Relaxed structures: Co2Cu5Al

A uniaxial stress strained Co2Cu5Al along [0001]. Positive strain is tensile. The atoms and the rest of the lattice relaxed, so that the only stress is the imposed one.

Co2Cu5Al (R-3m), -1.5% uniaxial strain along [0001], spin-polarized, relaxed in PBEsol:
{"group": "R-3m", "cell": {"a": 2.548, "c": 48.736}, "sites": [["Al", "3a", 0, 0, 0], ["Co", "6c", 0, 0, 0.2491], ["Cu", "3b", 0, 0, 0.5], ["Cu", "6c", 0, 0, 0.1252], ["Cu", "6c", 0, 0, 0.3761]]}

Co2Cu5Al (R-3m), -0.75% uniaxial strain along [0001], spin-polarized, relaxed in PBEsol:
{"group": "R-3m", "cell": {"a": 2.543, "c": 49.107}, "sites": [["Al", "3a", 0, 0, 0], ["Co", "6c", 0, 0, 0.2491], ["Cu", "3b", 0, 0, 0.5], ["Cu", "6c", 0, 0, 0.1252], ["Cu", "6c", 0, 0, 0.3761]]}

Co2Cu5Al (R-3m), +0.75% uniaxial strain along [0001], spin-polarized, relaxed in PBEsol:
{"group": "R-3m", "cell": {"a": 2.534, "c": 49.849}, "sites": [["Al", "3a", 0, 0, 0], ["Co", "6c", 0, 0, 0.2491], ["Cu", "3b", 0, 0, 0.5], ["Cu", "6c", 0, 0, 0.1252], ["Cu", "6c", 0, 0, 0.3762]]}

Co2Cu5Al (R-3m), +1.5% uniaxial strain along [0001], spin-polarized, relaxed in PBEsol:
{"group": "R-3m", "cell": {"a": 2.53, "c": 50.22}, "sites": [["Al", "3a", 0, 0, 0], ["Co", "6c", 0, 0, 0.2491], ["Cu", "3b", 0, 0, 0.5], ["Cu", "6c", 0, 0, 0.1252], ["Cu", "6c", 0, 0, 0.3763]]}

Co2Cu5Al (R-3m), +1.5% uniaxial strain along [0001], other dimensions held, spin-polarized, relaxed in PBEsol:
{"group": "R-3m", "cell": {"a": 2.538, "c": 50.22}, "sites": [["Al", "3a", 0, 0, 0], ["Co", "6c", 0, 0, 0.2491], ["Cu", "3b", 0, 0, 0.5], ["Cu", "6c", 0, 0, 0.1252], ["Cu", "6c", 0, 0, 0.3763]]}
